Relaxed structures: RuPdGeSi

Films of RuPdGeSi were cut with (010) or (100) faces. Each has the bulk's composition, and bare surfaces. Indices refer to the conventional cell of the ordered crystal (Pmn21). The in-plane lattice was held at the bulk's, and all atoms relaxed.

The (010) surface of RuPdGeSi (Pmn21), 11.3 Å film, relaxed in r2SCAN (VASP):
16
Lattice="6.5023 0 0 0 3.1657 0 0 0 23.5835" pbc="T T F"
Ge 0.379 0 6.519
Pd 4.59 0 7.524
Ru 1.905 1.583 7.677
Si 6.137 1.583 8.594
Si 2.89 0 9.246
Ru 5.192 0 10.299
Pd 1.302 1.583 10.373
Ge 3.616 1.583 11.411
Ge 0.365 0 12.173
Pd 4.554 0 13.211
Ru 1.94 1.583 13.285
Si 6.141 1.583 14.338
Si 2.886 0 14.989
Ru 5.156 0 15.907
Pd 1.338 1.583 16.06
Ge 3.63 1.583 17.065

The (010) surface of RuPdGeSi (Pmn21), 11.3 Å film, relaxed in PBEsol (GPAW):
16
Lattice="6.4815 0 0 0 3.1401 0 0 0 23.5835" pbc="T T F"
Ge 0.383 0 6.52
Pd 4.561 0 7.51
Ru 1.917 1.57 7.673
Si 6.112 1.57 8.601
Si 2.887 0 9.25
Ru 5.183 0 10.303
Pd 1.284 1.57 10.375
Ge 3.6 1.57 11.414
Ge 0.359 0 12.17
Pd 4.525 0 13.209
Ru 1.943 1.57 13.28
Si 6.128 1.57 14.333
Si 2.871 0 14.983
Ru 5.158 0 15.911
Pd 1.32 1.57 16.073
Ge 3.623 1.57 17.063

The (100) surface of RuPdGeSi (Pmn21), 9.4 Å film, relaxed in r2SCAN (VASP):
24
Lattice="5.6809 0 0 0 6.5023 0 0 0 20.8459" pbc="T T F"
Ge 2.463 0.321 6.45
Pd 1.491 4.596 6.534
Ru 4.362 5.164 6.63
Si 5.391 3.061 6.659
Pd 4.255 1.305 7.973
Ru 1.342 1.923 8.023
Ge 3.192 3.616 8.015
Si 0.299 6.116 8.015
Ge 2.476 0.345 9.616
Si 5.354 2.862 9.632
Pd 1.416 4.534 9.655
Ru 4.336 5.17 9.664
Pd 4.264 1.283 11.191
Ru 1.345 1.918 11.182
Ge 3.205 3.597 11.23
Si 0.327 6.113 11.214
Ge 2.489 0.365 12.831
Si 5.382 2.865 12.831
Ru 4.339 5.175 12.823
Pd 1.426 4.556 12.873
Ru 1.319 1.913 14.216
Si 0.29 6.313 14.187
Pd 4.19 1.345 14.312
Ge 3.218 3.572 14.396

The (100) surface of RuPdGeSi (Pmn21), 9.4 Å film, relaxed in PBEsol (GPAW):
24
Lattice="5.6673 0 0 0 6.4815 0 0 0 20.8459" pbc="T T F"
Ge 2.464 0.321 6.479
Pd 1.485 4.581 6.561
Si 5.376 3.047 6.669
Ru 4.343 5.154 6.652
Pd 4.242 1.296 7.997
Ru 1.339 1.922 8.047
Ge 3.176 3.605 8.036
Si 0.299 6.097 8.041
Ge 2.477 0.342 9.62
Si 5.335 2.857 9.636
Pd 1.417 4.51 9.66
Ru 4.324 5.159 9.672
Pd 4.251 1.269 11.185
Ru 1.343 1.918 11.174
Ge 3.19 3.583 11.226
Si 0.332 6.098 11.209
Ge 2.491 0.364 12.81
Si 5.368 2.856 12.805
Pd 1.425 4.537 12.849
Ru 4.328 5.163 12.799
Ru 1.325 1.913 14.194
Si 0.291 6.288 14.177
Pd 4.182 1.34 14.284
Ge 3.204 3.562 14.367
